Relaxed structures: La6Tl3In

In La6Tl3In, every Tl atom was replaced by Cd, Sn or Pb. Each began in the structure of La6Tl3In, and the atoms and the lattice relaxed within its symmetry.

La6Tl3In (Pmm2), relaxed in HSE06 (our DFT code):
{"group": "Pmm2", "cell": {"a": 5.182, "b": 8.746, "c": 7.352}, "sites": [["In", "1c", 0.5, 0, 0.2923], ["La", "1a", 0, 0, 0.0023], ["La", "1d", 0.5, 0.5, 0.4985], ["La", "2g", 0, 0.1876, 0.4998], ["La", "2h", 0.5, 0.3117, 0.9993], ["Tl", "1b", 0, 0.5, 0.2107], ["Tl", "1b", 0, 0.5, 0.7881], ["Tl", "1c", 0.5, 0, 0.7098]]}

La6Tl3In (Pmm2), relaxed in HISS (our DFT code) (doubtful: it relaxed to a cell whose proportions differ from the given one's by over 8%):
{"group": "Pmm2", "cell": {"a": 5.171, "b": 8.828, "c": 7.341}, "sites": [["In", "1c", 0.5, 0, 0.2939], ["La", "1a", 0, 0, 0.0024], ["La", "1d", 0.5, 0.5, 0.4982], ["La", "2g", 0, 0.1892, 0.5], ["La", "2h", 0.5, 0.3102, 0.9991], ["Tl", "1b", 0, 0.5, 0.2093], ["Tl", "1b", 0, 0.5, 0.7893], ["Tl", "1c", 0.5, 0, 0.7086]]}

La6Tl3In (Pmm2), relaxed in vdW-DF-cx (SIESTA):
{"group": "Pmm2", "cell": {"a": 5.184, "b": 8.33, "c": 7.364}, "sites": [["In", "1c", 0.5, 0, 0.2952], ["La", "1a", 0, 0, 0.0046], ["La", "1d", 0.5, 0.5, 0.4975], ["La", "2g", 0, 0.1928, 0.5], ["La", "2h", 0.5, 0.3056, 0.9988], ["Tl", "1b", 0, 0.5, 0.2077], ["Tl", "1b", 0, 0.5, 0.7906], ["Tl", "1c", 0.5, 0, 0.7067]]}

La6Cd3In (Pmm2), unstable to distortion according to a learned potential, relaxed in r2SCAN (our DFT code):
{"group": "Pmm2", "cell": {"a": 5.285, "b": 8.041, "c": 7.496}, "sites": [["Cd", "1b", 0, 0.5, 0.1947], ["Cd", "1b", 0, 0.5, 0.7998], ["Cd", "1c", 0.5, 0, 0.7018], ["In", "1c", 0.5, 0, 0.3044], ["La", "1a", 0, 0, 0.0117], ["La", "1d", 0.5, 0.5, 0.485], ["La", "2g", 0, 0.1966, 0.5047], ["La", "2h", 0.5, 0.3053, 0.9966]]}

La6Cd3In (Pmm2), unstable to distortion according to a learned potential, relaxed in HSE06 (our DFT code):
{"group": "Pmm2", "cell": {"a": 5.292, "b": 8.175, "c": 7.472}, "sites": [["Cd", "1b", 0, 0.5, 0.1981], ["Cd", "1b", 0, 0.5, 0.797], ["Cd", "1c", 0.5, 0, 0.7039], ["In", "1c", 0.5, 0, 0.3011], ["La", "1a", 0, 0, 0.0078], ["La", "1d", 0.5, 0.5, 0.4898], ["La", "2g", 0, 0.1932, 0.501], ["La", "2h", 0.5, 0.3077, 0.0001]]}

La6Cd3In (Pmm2), unstable to distortion according to a learned potential, relaxed in HISS (our DFT code):
{"group": "Pmm2", "cell": {"a": 5.318, "b": 8.199, "c": 7.461}, "sites": [["Cd", "1b", 0, 0.5, 0.1966], ["Cd", "1b", 0, 0.5, 0.7988], ["Cd", "1c", 0.5, 0, 0.702], ["In", "1c", 0.5, 0, 0.3026], ["La", "1a", 0, 0, 0.0074], ["La", "1d", 0.5, 0.5, 0.4912], ["La", "2g", 0, 0.1948, 0.5006], ["La", "2h", 0.5, 0.3062, 0.0001]]}

La6Cd3In (Pmm2), unstable to distortion according to a learned potential, relaxed in vdW-DF-cx (SIESTA):
{"group": "Pmm2", "cell": {"a": 5.18, "b": 7.999, "c": 7.391}, "sites": [["Cd", "1b", 0, 0.5, 0.1974], ["Cd", "1b", 0, 0.5, 0.8006], ["Cd", "1c", 0.5, 0, 0.7016], ["In", "1c", 0.5, 0, 0.301], ["La", "1a", 0, 0, 0.0027], ["La", "1d", 0.5, 0.5, 0.4934], ["La", "2g", 0, 0.1995, 0.5028], ["La", "2h", 0.5, 0.3031, 0.9988]]}

La6InSn3 (Pmm2), relaxed in r2SCAN (our DFT code) (doubtful: it relaxed to a cell whose proportions differ from the given one's by over 8%):
{"group": "Pmm2", "cell": {"a": 4.963, "b": 9.286, "c": 7.253}, "sites": [["In", "1c", 0.5, 0, 0.2982], ["La", "1a", 0, 0, 0.0039], ["La", "1d", 0.5, 0.5, 0.498], ["La", "2g", 0, 0.2003, 0.5004], ["La", "2h", 0.5, 0.3015, 0.9974], ["Sn", "1b", 0, 0.5, 0.2042], ["Sn", "1b", 0, 0.5, 0.7925], ["Sn", "1c", 0.5, 0, 0.7077]]}

La6InSn3 (Pmm2), relaxed in HSE06 (our DFT code) (doubtful: it relaxed to a cell whose proportions differ from the given one's by over 8%):
{"group": "Pmm2", "cell": {"a": 4.95, "b": 9.38, "c": 7.199}, "sites": [["In", "1c", 0.5, 0, 0.2977], ["La", "1a", 0, 0, 0.0035], ["La", "1d", 0.5, 0.5, 0.4981], ["La", "2g", 0, 0.1998, 0.5006], ["La", "2h", 0.5, 0.3018, 0.9971], ["Sn", "1b", 0, 0.5, 0.2045], ["Sn", "1b", 0, 0.5, 0.7922], ["Sn", "1c", 0.5, 0, 0.7086]]}

La6InSn3 (Pmm2), relaxed in HISS (our DFT code) (doubtful: it relaxed to a cell whose proportions differ from the given one's by over 8%):
{"group": "Pmm2", "cell": {"a": 4.945, "b": 9.44, "c": 7.188}, "sites": [["In", "1c", 0.5, 0, 0.2987], ["La", "1a", 0, 0, 0.0038], ["La", "1d", 0.5, 0.5, 0.4978], ["La", "2g", 0, 0.1995, 0.5005], ["La", "2h", 0.5, 0.3016, 0.9971], ["Sn", "1b", 0, 0.5, 0.2036], ["Sn", "1b", 0, 0.5, 0.7929], ["Sn", "1c", 0.5, 0, 0.7081]]}

La6InSn3 (Pmm2), relaxed in vdW-DF-cx (SIESTA):
{"group": "Pmm2", "cell": {"a": 4.973, "b": 8.902, "c": 7.224}, "sites": [["In", "1c", 0.5, 0, 0.2969], ["La", "1a", 0, 0, 0.0022], ["La", "1d", 0.5, 0.5, 0.4983], ["La", "2g", 0, 0.2017, 0.5014], ["La", "2h", 0.5, 0.2998, 0.9978], ["Sn", "1b", 0, 0.5, 0.2049], ["Sn", "1b", 0, 0.5, 0.7929], ["Sn", "1c", 0.5, 0, 0.7064]]}

La6InPb3 (Pmm2), relaxed in r2SCAN (our DFT code) (doubtful: it relaxed to a cell whose proportions differ from the given one's by over 8%):
{"group": "Pmm2", "cell": {"a": 4.969, "b": 9.45, "c": 7.338}, "sites": [["In", "1c", 0.5, 0, 0.2943], ["La", "1a", 0, 0, 0.0071], ["La", "1d", 0.5, 0.5, 0.4987], ["La", "2g", 0, 0.1965, 0.4968], ["La", "2h", 0.5, 0.3015, 0.999], ["Pb", "1b", 0, 0.5, 0.211], ["Pb", "1b", 0, 0.5, 0.7865], ["Pb", "1c", 0.5, 0, 0.7107]]}

La6InPb3 (Pmm2), relaxed in HSE06 (our DFT code) (doubtful: it relaxed to a cell whose proportions differ from the given one's by over 8%):
{"group": "Pmm2", "cell": {"a": 4.966, "b": 9.537, "c": 7.275}, "sites": [["In", "1c", 0.5, 0, 0.2938], ["La", "1a", 0, 0, 0.0066], ["La", "1d", 0.5, 0.5, 0.4989], ["La", "2g", 0, 0.1958, 0.4969], ["La", "2h", 0.5, 0.3016, 0.9988], ["Pb", "1b", 0, 0.5, 0.2114], ["Pb", "1b", 0, 0.5, 0.7864], ["Pb", "1c", 0.5, 0, 0.7116]]}

La6InPb3 (Pmm2), relaxed in HISS (our DFT code) (doubtful: it relaxed to a cell whose proportions differ from the given one's by over 8%):
{"group": "Pmm2", "cell": {"a": 4.96, "b": 9.603, "c": 7.262}, "sites": [["In", "1c", 0.5, 0, 0.2948], ["La", "1a", 0, 0, 0.0066], ["La", "1d", 0.5, 0.5, 0.4988], ["La", "2g", 0, 0.1956, 0.4968], ["La", "2h", 0.5, 0.3014, 0.9988], ["Pb", "1b", 0, 0.5, 0.2107], ["Pb", "1b", 0, 0.5, 0.7869], ["Pb", "1c", 0.5, 0, 0.7112]]}

La6InPb3 (Pmm2), relaxed in vdW-DF-cx (SIESTA):
{"group": "Pmm2", "cell": {"a": 4.986, "b": 9.036, "c": 7.323}, "sites": [["In", "1c", 0.5, 0, 0.2928], ["La", "1a", 0, 0, 0.0061], ["La", "1d", 0.5, 0.5, 0.4989], ["La", "2g", 0, 0.1981, 0.4979], ["La", "2h", 0.5, 0.3, 0.9996], ["Pb", "1b", 0, 0.5, 0.2108], ["Pb", "1b", 0, 0.5, 0.7872], ["Pb", "1c", 0.5, 0, 0.7092]]}

La6Cd3In (Pmm2), held on the lattice of La6Tl3In, relaxed in PBEsol (our DFT code):
{"group": "Pmm2", "cell": {"a": 5.199, "b": 8.125, "c": 7.358}, "sites": [["Cd", "1b", 0, 0.5, 0.1991], ["Cd", "1b", 0, 0.5, 0.7965], ["Cd", "1c", 0.5, 0, 0.7047], ["In", "1c", 0.5, 0, 0.2998], ["La", "1a", 0, 0, 0.0056], ["La", "1d", 0.5, 0.5, 0.4903], ["La", "2g", 0, 0.1925, 0.5025], ["La", "2h", 0.5, 0.3084, 0.9995]]}

La6Cd3In (Pmm2), held on the lattice of La6Tl3In, relaxed in r2SCAN (our DFT code):
{"group": "Pmm2", "cell": {"a": 5.213, "b": 8.549, "c": 7.4}, "sites": [["Cd", "1b", 0, 0.5, 0.2005], ["Cd", "1b", 0, 0.5, 0.793], ["Cd", "1c", 0.5, 0, 0.7068], ["In", "1c", 0.5, 0, 0.298], ["La", "1a", 0, 0, 0.0061], ["La", "1d", 0.5, 0.5, 0.4891], ["La", "2g", 0, 0.1892, 0.5028], ["La", "2h", 0.5, 0.3108, 0.0003]]}

La6Cd3In (Pmm2), held on the lattice of La6Tl3In, relaxed in HSE06 (our DFT code) (doubtful: it relaxed to a cell whose proportions differ from the given one's by over 8%):
{"group": "Pmm2", "cell": {"a": 5.182, "b": 8.748, "c": 7.352}, "sites": [["Cd", "1b", 0, 0.5, 0.2047], ["Cd", "1b", 0, 0.5, 0.79], ["Cd", "1c", 0.5, 0, 0.7082], ["In", "1c", 0.5, 0, 0.2949], ["La", "1a", 0, 0, 0.0057], ["La", "1d", 0.5, 0.5, 0.491], ["La", "2g", 0, 0.1865, 0.5003], ["La", "2h", 0.5, 0.3123, 0.0025]]}

La6Cd3In (Pmm2), held on the lattice of La6Tl3In, relaxed in HISS (our DFT code) (doubtful: it relaxed to a cell whose proportions differ from the given one's by over 8%):
{"group": "Pmm2", "cell": {"a": 5.165, "b": 8.848, "c": 7.338}, "sites": [["Cd", "1b", 0, 0.5, 0.2032], ["Cd", "1b", 0, 0.5, 0.7923], ["Cd", "1c", 0.5, 0, 0.7061], ["In", "1c", 0.5, 0, 0.2965], ["La", "1a", 0, 0, 0.005], ["La", "1d", 0.5, 0.5, 0.4932], ["La", "2g", 0, 0.1888, 0.4992], ["La", "2h", 0.5, 0.3104, 0.0026]]}

La6Cd3In (Pmm2), held on the lattice of La6Tl3In, relaxed in vdW-DF-cx (SIESTA):
{"group": "Pmm2", "cell": {"a": 5.183, "b": 8.331, "c": 7.365}, "sites": [["Cd", "1b", 0, 0.5, 0.2005], ["Cd", "1b", 0, 0.5, 0.797], ["Cd", "1c", 0.5, 0, 0.7048], ["In", "1c", 0.5, 0, 0.2976], ["La", "1a", 0, 0, 0.0019], ["La", "1d", 0.5, 0.5, 0.4934], ["La", "2g", 0, 0.1969, 0.5029], ["La", "2h", 0.5, 0.3056, 0.9996]]}
